Relaxed structures: BiFeO3

In BiFeO3, one Fe atom in 6 was replaced by Ti, Mn or Sn. All runs used one cell of 30 atoms, in which the atoms and the lattice relaxed.

Ti substituting for Fe in BiFeO3 (R3c), 1 in 6, spin-polarized, relaxed in PBE (GPAW):
30
Lattice="-2.8225 4.8888 0 2.8225 4.8888 0 0 0 -14.0677" pbc="T T T"
Bi 0 0 -14.01
O -1.119 2.115 -13.396
O 1.55 2.863 -13.396
O -0.432 4.8 -13.396
Fe 0 6.518 -12.513
Bi 0 3.259 -11.719
O 1.12 5.375 -11.058
O -1.55 6.12 -11.058
O 0.43 8.06 -11.058
Fe 0 0 -10.183
Bi 0 6.518 -9.413
O -0.418 1.541 -8.712
O 1.697 3.756 -8.712
O -1.279 4.481 -8.712
Fe 0 3.259 -7.848
Bi 0 0 -7.089
O 1.122 2.14 -6.347
O -1.53 2.848 -6.347
O 0.409 4.79 -6.347
Fe 0 6.518 -5.501
Bi 0 3.259 -4.764
O -1.212 5.403 -3.958
O 1.572 6.026 -3.958
O -0.36 8.126 -3.958
Ti 0 0 -3.089
Bi 0 6.518 -2.291
O 0.445 1.506 -1.658
O -1.741 3.751 -1.658
O 1.296 4.521 -1.658
Fe 0 3.259 -0.738

Sn substituting for Fe in BiFeO3 (R3c), 1 in 6, spin-polarized, relaxed in PBE (GPAW):
30
Lattice="-2.8449 4.9275 0 2.8449 4.9275 0 0 0 -14.1368" pbc="T T T"
Bi 0 0 -13.988
O -1.118 2.121 -13.424
O 1.567 2.899 -13.424
O -0.449 4.835 -13.424
Fe 0 6.57 -12.565
Bi 0 3.285 -11.764
O 1.128 5.419 -11.108
O -1.561 6.168 -11.108
O 0.433 8.122 -11.108
Fe 0 0 -10.248
Bi 0 6.57 -9.477
O -0.422 1.554 -8.773
O 1.71 3.785 -8.773
O -1.289 4.516 -8.773
Fe 0 3.285 -7.917
Bi 0 0 -7.173
O 1.136 2.149 -6.421
O -1.551 2.869 -6.421
O 0.416 4.837 -6.421
Fe 0 6.57 -5.599
Bi 0 3.285 -4.834
O -1.11 5.429 -4.008
O 1.543 6.179 -4.008
O -0.433 8.102 -4.008
Sn 0 0 -3.04
Bi 0 6.57 -2.344
O 0.457 1.521 -1.6
O -1.757 3.771 -1.6
O 1.299 4.563 -1.6
Fe 0 3.285 -0.7
